Relaxed structures: Sn2PtSe6

Hydrostatic pressure was applied to Sn2PtSe6. The atoms and the lattice relaxed at each pressure.

Sn2PtSe6 (P-3m1), at 1.5 GPa, relaxed in PBE+D3(BJ) (GPAW):
{"group": "P-3m1", "cell": {"a": 3.807, "c": 16.224}, "sites": [["Pt", "1a", 0, 0, 0], ["Se", "2d", "1/3", "2/3", 0.0771], ["Se", "2d", "1/3", "2/3", 0.4194], ["Se", "2d", "1/3", "2/3", 0.7774], ["Sn", "2c", 0, 0, 0.3212]]}

Sn2PtSe6 (P-3m1), at 3 GPa, relaxed in PBE+D3(BJ) (GPAW):
{"group": "P-3m1", "cell": {"a": 3.796, "c": 15.882}, "sites": [["Pt", "1a", 0, 0, 0], ["Se", "2d", "1/3", "2/3", 0.0786], ["Se", "2d", "1/3", "2/3", 0.4217], ["Se", "2d", "1/3", "2/3", 0.7786], ["Sn", "2c", 0, 0, 0.3216]]}

Sn2PtSe6 (P-3m1), at 4.5 GPa, relaxed in PBE+D3(BJ) (GPAW):
{"group": "P-3m1", "cell": {"a": 3.786, "c": 15.604}, "sites": [["Pt", "1a", 0, 0, 0], ["Se", "2d", "1/3", "2/3", 0.0799], ["Se", "2d", "1/3", "2/3", 0.4234], ["Se", "2d", "1/3", "2/3", 0.7797], ["Sn", "2c", 0, 0, 0.3218]]}

Sn2PtSe6 (P-3m1), at 6 GPa, relaxed in PBE+D3(BJ) (GPAW):
{"group": "P-3m1", "cell": {"a": 3.777, "c": 15.378}, "sites": [["Pt", "1a", 0, 0, 0], ["Se", "2d", "1/3", "2/3", 0.0809], ["Se", "2d", "1/3", "2/3", 0.4247], ["Se", "2d", "1/3", "2/3", 0.7807], ["Sn", "2c", 0, 0, 0.322]]}
